Ba2ScVO6 (Fm-3m)

The starting structure is that of Sr2InTaO6 (Fm-3m), with Ta replaced by V, In replaced by Sc, and Sr replaced by Ba.

Method
VASP relaxed the atoms and the lattice in PBE+U, with PBE PAW potentials (O, Sc_sv, V_pv, Ba_sv_GW), a 520 eV cutoff, Gaussian smearing of 0.05 eV, U = 3.25 eV on V d and 5×5×5 k-points along the computed cell's own vectors. r2SCAN was run once at that geometry, with no U, from the same starting spins. The spins are collinear and spin–orbit coupling is left out, so no moment has an orbital part. An atom's moment is the part within a sphere round it, so the atoms' moments needn't add up to the cell's.

Computing times, on virtual CPUs of a shared Intel Xeon server
Method | k-points | Work | Runs | Total CPU time
PBE+U (VASP) | 5×5×5 | 1 cell of 10 atoms, relaxed | 6 | 1.9 h
r2SCAN (VASP) | 5×5×5 | 1 cell of 10 atoms, fixed geometry | 1 | 5.4 min
A total includes any relaxation, mostly from another method's geometry, and further runs for band edges, spin states, other properties or references, whose cells and meshes can differ.

The PBE+U formation energy is against the pure elements, each relaxed by the same method but with no U on V. It includes the fitted corrections of Wang et al. (2021) that the Materials Project uses: −0.687 eV for each O and −1.700 eV for each V. In a test on known compounds, such values lay typically 0.05 eV per atom from measured enthalpies, and over 0.18 in one case of ten. It doesn't show whether the crystal is stable against other compounds.

Structure
The crystal is cubic, Fm-3m (No. 225), with a = 8.124 Å. These and the sites are of the conventional cell, and the computed one has 10 atoms.

Element | Site | Position | Spin moment in PBE+U (μB) | Spin moment in r2SCAN (μB)
O | 24e | 0, 0, 0.2627 | 0.00 | 0.00
Sc | 4a | 0, 0, 0 | 0.00 | 0.00
V | 4b | 0, 0, 1/2 | 0.00 | 0.00
Ba | 8c | 1/4, 1/4, 1/4 | 0.00 | 0.00

Results
Property | Method and value
Net spin moment of the 10-atom cell | PBE+U gives 0.00 μB, r2SCAN gives 0.00 μB
Formation energy | PBE+U gives −3.219 eV/atom
Volume | PBE+U gives 13.40 Å³ per atom

In PBE+U the state given has no atom with a moment of 0.1 μB or more, and a gap at the computed k-points. Its spins started with sizes of 3 μB on V. The crystal was first relaxed from a start with parallel spins, and two other patterns of signs were then tried at that geometry. Both ended with much the same moments as the first. An order that wasn't tried may lie lower. The relaxation kept the symmetry of the atoms and their starting spins. Any distortions of under 0.02 Å were then averaged out.